Crystal record: Ca2MgGa7 (P-4m2)

This crystal was built from Sr2MgGa7 (P-4m2) by replacing Sr by Ca.

Method
We optimised the atoms and lattice with plane-wave r2SCAN in VASP, keeping the symmetry. For comparison we relaxed it with PBEsol (GPAW) and the machine-learned potential PET-OMat-S.

Computing times, on virtual CPUs of a shared Intel Xeon server
Method | k-points | One run
r2SCAN (VASP) | 8×8×3 | not given
r2SCAN (GPAW) | 8×8×3 | 4.3 min on 4 CPUs
PBEsol (GPAW) | 8×8×3 | 3.1 min on 2 CPUs
mBEEF (VASP) | 8×8×3 | not given
PET-OMat-S | n/a | under 1 s on 1 CPU
One run is the wall time to compute the 10-atom cell from scratch, at fixed geometry with those k-points, plus any analysis of its bands, orbitals and charges, which differs between methods.

The density of states is a broadened average over interpolated bands, and can be 20% or more from the value at the Fermi level itself. The k-mesh alone can make changes of about 3% in the density of states, so its trend here is hardly resolved.

Structure
The crystal is tetragonal (P-4m2). Its primitive cell in extended XYZ format, in Å:
10
Lattice="4.2884 0 0 0 4.2884 0 0 0 10.9771" pbc="T T T"
Mg 0 0 0
Ga 2.144 2.144 0
Ga 2.144 2.144 5.489
Ga 0 0 5.489
Ga 0 2.144 6.955
Ga 2.144 0 4.022
Ga 0 2.144 9.407
Ga 2.144 0 1.57
Ca 0 2.144 2.848
Ca 2.144 0 8.129

Properties
Property | r2SCAN | PBEsol | PET-OMat-S
Formation energy (eV/atom) | −0.432 | −0.383 | −0.369
Volume per atom (Å³) | 20.19 | 20.29 | 21.14
Bulk modulus (GPa) | n/a | n/a | 48
Density of states within 0.4 eV of E_F (states/eV per atom) | 0.21 | 0.26 | n/a

It has no band gap in r2SCAN.

Stability
At 0 K, PET-OMat-S finds no imaginary vibration in a supercell of 40 atoms.